Relaxed structures: Hf2Ti3N5

A uniaxial stress strained Hf2Ti3N5 along [001]. Positive strain is tensile. Indices refer to the conventional cell of the ordered crystal (C2/m). On the cubic axes of the simpler crystal in which Ti and Hf aren't told apart, [001] is of the type <111>. The atoms and the rest of the lattice relaxed, so that the only stress is the imposed one.

Hf2Ti3N5 (C2/m), relaxed in r2SCAN (VASP):
{"group": "C2/m", "cell": {"a": 10.24, "b": 3.093, "c": 7.549, "beta": 119.19}, "sites": [["Hf", "4i", 0.0947, 0.5, 0.3906], ["N", "2c", 0, 0, 0.5], ["N", "4i", 0.1011, 0.5, 0.9024], ["N", "4i", 0.2026, 0, 0.2972], ["Ti", "2a", 0, 0, 0], ["Ti", "4i", 0.2098, 0, 0.8169]]}

Hf2Ti3N5 (C2/m), relaxed in PBE (VASP):
{"group": "C2/m", "cell": {"a": 10.275, "b": 3.105, "c": 7.575, "beta": 119.22}, "sites": [["Hf", "4i", 0.0949, 0.5, 0.3907], ["N", "2c", 0, 0, 0.5], ["N", "4i", 0.1016, 0.5, 0.9034], ["N", "4i", 0.2026, 0, 0.2959], ["Ti", "2a", 0, 0, 0], ["Ti", "4i", 0.2094, 0, 0.8166]]}

Hf2Ti3N5 (C2/m), +0.75% uniaxial strain along [001], relaxed in r2SCAN (VASP):
{"group": "C2/m", "cell": {"a": 10.242, "b": 3.087, "c": 7.605, "beta": 119.41}, "sites": [["Hf", "4i", 0.0943, 0.5, 0.3903], ["N", "2c", 0, 0, 0.5], ["N", "4i", 0.1012, 0.5, 0.9024], ["N", "4i", 0.2025, 0, 0.2974], ["Ti", "2a", 0, 0, 0], ["Ti", "4i", 0.2104, 0, 0.817]]}

Hf2Ti3N5 (C2/m), +0.75% uniaxial strain along [001], relaxed in PBE (VASP):
{"group": "C2/m", "cell": {"a": 10.277, "b": 3.099, "c": 7.632, "beta": 119.44}, "sites": [["Hf", "4i", 0.0946, 0.5, 0.3904], ["N", "2c", 0, 0, 0.5], ["N", "4i", 0.1017, 0.5, 0.9034], ["N", "4i", 0.2025, 0, 0.296], ["Ti", "2a", 0, 0, 0], ["Ti", "4i", 0.21, 0, 0.8167]]}

Hf2Ti3N5 (C2/m), +1.5% uniaxial strain along [001], relaxed in r2SCAN (VASP):
{"group": "C2/m", "cell": {"a": 10.245, "b": 3.081, "c": 7.662, "beta": 119.62}, "sites": [["Hf", "4i", 0.0939, 0.5, 0.39], ["N", "2c", 0, 0, 0.5], ["N", "4i", 0.1014, 0.5, 0.9023], ["N", "4i", 0.2024, 0, 0.2975], ["Ti", "2a", 0, 0, 0], ["Ti", "4i", 0.2111, 0, 0.8171]]}

Hf2Ti3N5 (C2/m), +1.5% uniaxial strain along [001], relaxed in PBE (VASP):
{"group": "C2/m", "cell": {"a": 10.279, "b": 3.093, "c": 7.688, "beta": 119.66}, "sites": [["Hf", "4i", 0.0942, 0.5, 0.3901], ["N", "2c", 0, 0, 0.5], ["N", "4i", 0.1018, 0.5, 0.9033], ["N", "4i", 0.2024, 0, 0.2961], ["Ti", "2a", 0, 0, 0], ["Ti", "4i", 0.2106, 0, 0.8167]]}

Hf2Ti3N5 (C2/m), +2.25% uniaxial strain along [001], relaxed in r2SCAN (VASP):
{"group": "C2/m", "cell": {"a": 10.248, "b": 3.075, "c": 7.719, "beta": 119.83}, "sites": [["Hf", "4i", 0.0935, 0.5, 0.3896], ["N", "2c", 0, 0, 0.5], ["N", "4i", 0.1015, 0.5, 0.9022], ["N", "4i", 0.2023, 0, 0.2977], ["Ti", "2a", 0, 0, 0], ["Ti", "4i", 0.2118, 0, 0.8172]]}

Hf2Ti3N5 (C2/m), +2.25% uniaxial strain along [001], relaxed in PBE (VASP):
{"group": "C2/m", "cell": {"a": 10.283, "b": 3.087, "c": 7.745, "beta": 119.87}, "sites": [["Hf", "4i", 0.0938, 0.5, 0.3898], ["N", "2c", 0, 0, 0.5], ["N", "4i", 0.1019, 0.5, 0.9032], ["N", "4i", 0.2022, 0, 0.2962], ["Ti", "2a", 0, 0, 0], ["Ti", "4i", 0.2113, 0, 0.8169]]}

Hf2Ti3N5 (C2/m), +2.25% uniaxial strain along [001], other dimensions held, relaxed in r2SCAN (VASP):
{"group": "C2/m", "cell": {"a": 10.296, "b": 3.093, "c": 7.719, "beta": 119.74}, "sites": [["Hf", "4i", 0.0935, 0.5, 0.3896], ["N", "2c", 0, 0, 0.5], ["N", "4i", 0.1014, 0.5, 0.9019], ["N", "4i", 0.2021, 0, 0.298], ["Ti", "2a", 0, 0, 0], ["Ti", "4i", 0.212, 0, 0.8175]]}

Hf2Ti3N5 (C2/m), +2.25% uniaxial strain along [001], other dimensions held, relaxed in PBE (VASP):
{"group": "C2/m", "cell": {"a": 10.33, "b": 3.105, "c": 7.745, "beta": 119.77}, "sites": [["Hf", "4i", 0.0937, 0.5, 0.3897], ["N", "2c", 0, 0, 0.5], ["N", "4i", 0.1018, 0.5, 0.9029], ["N", "4i", 0.2021, 0, 0.2966], ["Ti", "2a", 0, 0, 0], ["Ti", "4i", 0.2117, 0, 0.8173]]}
